Magnetic moments of FeNi2Nb4As8 (P-4m2)

The starting structure is that of Zr4Ni3As8 (P-4m2), with the Ni on one of its sites replaced by Fe, and Zr replaced by Nb.

VASP relaxed the atoms and the lattice in PBE, with PBE PAW potentials (Fe_pv, Ni_pv, As, Nb_pv), a 520 eV cutoff, Gaussian smearing of 0.1 eV and 7×7×2 k-points along the computed cell's own vectors. The spins are collinear and spin–orbit coupling is left out, so no moment has an orbital part. An atom's moment is the part within a sphere round it, so the atoms' moments needn't add up to the cell's. In a test, such moments on V to Ni lay typically 0.2 to 0.4 μB from measured ordered moments.

Computing times, on virtual CPUs of a shared server
Method | k-points | Work | Runs | Total CPU time
PBE (VASP) | 7×7×2 | 1 cell of 15 atoms, relaxed | 3 | 46 min
A total includes any relaxation, mostly from another method's geometry, and further runs for band edges, spin states, other properties or references, whose cells and meshes can differ.

The PBE formation energy is against the pure elements, each relaxed by the same method, and has no fitted corrections. In a test on known compounds, such values lay typically 0.05 eV per atom from measured enthalpies, and over 0.18 in one case of ten. It doesn't show whether the crystal is stable against other compounds.

Property | Method and value
Net spin moment of the 15-atom cell | PBE gives 1.21 μB
Formation energy | PBE gives −0.298 eV/atom
Volume | PBE gives 16.30 Å³ per atom

In PBE the state given has parallel spins, and no gap or one of under 0.1 eV. Its spins started with sizes of 3 μB on Fe and 1.5 μB on Ni. The crystal was relaxed from a start with parallel spins. No other order was tried, so the true one is left open. The relaxation kept the symmetry of the atoms and their starting spins. Any distortions of under 0.02 Å were then averaged out.

The crystal is tetragonal, P-4m2 (No. 115), with a = 3.791 Å, c = 17.015 Å. These and the sites are of the conventional cell, and the computed one has 15 atoms.

Element | Site | Position | Spin moment in PBE (μB)
Fe | 1c | 1/2, 1/2, 1/2 | 1.18
Ni | 1a | 0, 0, 0 | 0.00
Ni | 1d | 0, 0, 1/2 | 0.17
As | 2g | 0, 1/2, 0.0753 | 0.00
As | 2g | 1/2, 0, 0.4172 | −0.01
As | 2f | 1/2, 1/2, 0.2445 | 0.00
As | 2e | 0, 0, 0.2476 | 0.00
Nb | 2g | 1/2, 0, 0.1297 | −0.01
Nb | 2g | 0, 1/2, 0.3635 | −0.02